Relaxed structures: Ga6PAs5

One point defect at a time was put into Ga6PAs5: Ga vacancy (site 1 of 3); Ga vacancy (site 2 of 3); Ga-on-As antisite (site 3 of 3). The perfect cell has 24 atoms. Its lattice was held, and the atoms relaxed.

Ga6PAs5 (P-4m2), relaxed in PBEsol (VASP):
{"group": "P-4m2", "cell": {"a": 3.978, "c": 16.852}, "sites": [["As", "1b", 0.5, 0.5, 0], ["As", "2e", 0, 0, 0.1688], ["As", "2f", 0.5, 0.5, 0.3374], ["Ga", "2g", 0, 0.5, 0.0844], ["Ga", "2g", 0, 0.5, 0.4218], ["Ga", "2g", 0, 0.5, 0.7468], ["P", "1d", 0, 0, 0.5]]}

A neutral Ga vacancy (site 1 of 3) in Ga6PAs5 (P-4m2), 24-atom cell, relaxed in PBEsol (VASP):
23
Lattice="-3.9778 3.9778 0 -3.9778 -3.9778 0 3.9778 0 16.8523" pbc="T T T"
Ga -1.989 0 1.325
Ga -5.967 0 1.368
As -3.967 0 2.809
As -0.011 0 2.809
Ga -3.978 -1.989 4.27
Ga -3.978 1.989 4.27
As -1.989 -1.996 5.723
As -1.989 1.996 5.723
Ga -5.967 0 7.203
Ga -1.989 0 7.175
P -3.961 0 8.528
P -0.017 0 8.528
Ga 0 -1.989 9.903
Ga 0 1.989 9.903
As -1.989 -2.132 11.366
As -1.989 2.132 11.366
Ga -1.989 0 12.582
As -4.126 0 13.81
As 0.148 0 13.81
Ga 0 -1.989 15.262
Ga 0 1.989 15.262
As -1.989 -1.965 16.748
As -1.989 1.965 16.748

A neutral Ga vacancy (site 1 of 3) in Ga6PAs5 (P-4m2), 24-atom cell, relaxed in r2SCAN (VASP):
23
Lattice="-3.981 3.981 0 -3.981 -3.981 0 3.981 0 16.8847" pbc="T T T"
Ga -5.972 0 1.383
Ga -1.991 0 1.374
As -3.979 0 2.829
As -0.002 0 2.829
Ga -3.981 -1.991 4.275
Ga -3.981 1.991 4.275
As -1.991 -1.99 5.713
As -1.991 1.99 5.713
Ga -5.972 0 7.167
Ga -1.991 0 7.167
P -3.976 0 8.496
P -0.005 0 8.496
Ga 0 -1.991 9.868
Ga 0 1.991 9.868
As -1.991 -2.057 11.3
As -1.991 2.057 11.3
Ga -1.991 0 12.62
As -4.061 0 13.929
As 0.08 0 13.929
Ga 0 -1.991 15.351
Ga 0 1.991 15.351
As -1.991 -1.981 16.829
As -1.991 1.981 16.829

A neutral Ga vacancy (site 2 of 3) in Ga6PAs5 (P-4m2), 24-atom cell, relaxed in PBEsol (VASP):
23
Lattice="-3.9778 3.9778 0 -3.9778 -3.9778 0 3.9778 0 16.8523" pbc="T T T"
Ga -5.967 0 1.257
Ga -1.989 0 1.257
As -3.978 -0.025 2.742
As 0 0.025 2.742
Ga -3.978 -1.989 4.214
Ga -3.978 1.989 4.168
As -1.978 -1.989 5.651
As -2 1.989 5.651
Ga -5.967 0 7.109
Ga -1.989 0 7.109
P -3.978 -0.007 8.459
P 0 0.007 8.459
Ga 0 -1.989 9.801
Ga 0 1.989 9.832
As -1.97 -1.989 11.266
As -2.008 1.989 11.266
Ga -1.989 0 12.748
Ga 1.989 0 12.748
As -3.978 -0.126 14.201
As 0 0.126 14.201
Ga 0 -1.989 15.455
As -1.829 1.989 16.657
As 1.829 1.989 16.657

A neutral Ga vacancy (site 2 of 3) in Ga6PAs5 (P-4m2), 24-atom cell, relaxed in r2SCAN (VASP):
23
Lattice="-3.981 3.981 0 -3.981 -3.981 0 3.981 0 16.8847" pbc="T T T"
Ga -5.972 0 1.318
Ga -1.991 0 1.318
As -3.981 -0.009 2.795
As 0 0.009 2.795
Ga -3.981 -1.991 4.233
Ga -3.981 1.991 4.224
As -1.988 -1.991 5.675
As -1.993 1.991 5.675
Ga -5.972 0 7.118
Ga -1.991 0 7.118
P -3.981 -0.001 8.459
P 0 0.001 8.459
Ga 0 -1.991 9.806
Ga 0 1.991 9.813
As -1.983 -1.991 11.243
As -1.998 1.991 11.243
Ga -1.991 0 12.718
Ga 1.991 0 12.718
As -3.981 -0.061 14.14
As 0 0.061 14.14
Ga 0 -1.991 15.475
As -1.912 1.991 16.781
As 1.912 1.991 16.781

A neutral Ga-on-As antisite (site 3 of 3) in Ga6PAs5 (P-4m2), 24-atom cell, relaxed in PBEsol (VASP):
24
Lattice="-3.9778 3.9778 0 -3.9778 -3.9778 0 3.9778 0 16.8523" pbc="T T T"
Ga -5.967 0.015 1.39
Ga -1.989 -0.015 1.39
As -3.978 0 2.811
As 0 0 2.811
Ga -3.962 -1.989 4.237
Ga -3.994 1.989 4.237
Ga -1.989 -1.989 5.678
As -1.989 1.989 5.685
Ga -5.967 0.022 7.148
Ga -1.989 -0.022 7.148
P -3.978 0 8.465
P 0 0 8.465
Ga -0.011 -1.989 9.773
Ga 0.011 1.989 9.773
As -1.989 -1.989 11.201
As -1.989 1.989 11.173
Ga -1.989 0.008 12.594
Ga 1.989 -0.008 12.594
As -3.978 0 14.007
As 0 0 14.007
Ga -0.01 -1.989 15.418
Ga 0.01 1.989 15.418
As -1.989 -1.989 16.847
As -1.989 1.989 16.812

A neutral Ga-on-As antisite (site 3 of 3) in Ga6PAs5 (P-4m2), 24-atom cell, relaxed in r2SCAN (VASP):
24
Lattice="-3.981 3.981 0 -3.981 -3.981 0 3.981 0 16.8847" pbc="T T T"
Ga -5.972 0.012 1.389
Ga -1.991 -0.012 1.389
As -3.981 0 2.81
As 0 0 2.81
Ga -3.969 -1.991 4.236
Ga -3.993 1.991 4.236
Ga -1.991 -1.991 5.682
As -1.991 1.991 5.695
Ga -5.972 0.024 7.162
Ga -1.991 -0.024 7.162
P -3.981 0 8.485
P 0 0 8.485
Ga -0.01 -1.991 9.799
Ga 0.01 1.991 9.799
As -1.991 -1.991 11.226
As -1.991 1.991 11.203
Ga -1.991 0.006 12.622
Ga 1.991 -0.006 12.622
As -3.981 0 14.036
As 0 0 14.036
Ga -0.008 -1.991 15.448
Ga 0.008 1.991 15.448
As -1.991 1.991 16.846
As -1.991 -1.991 16.874
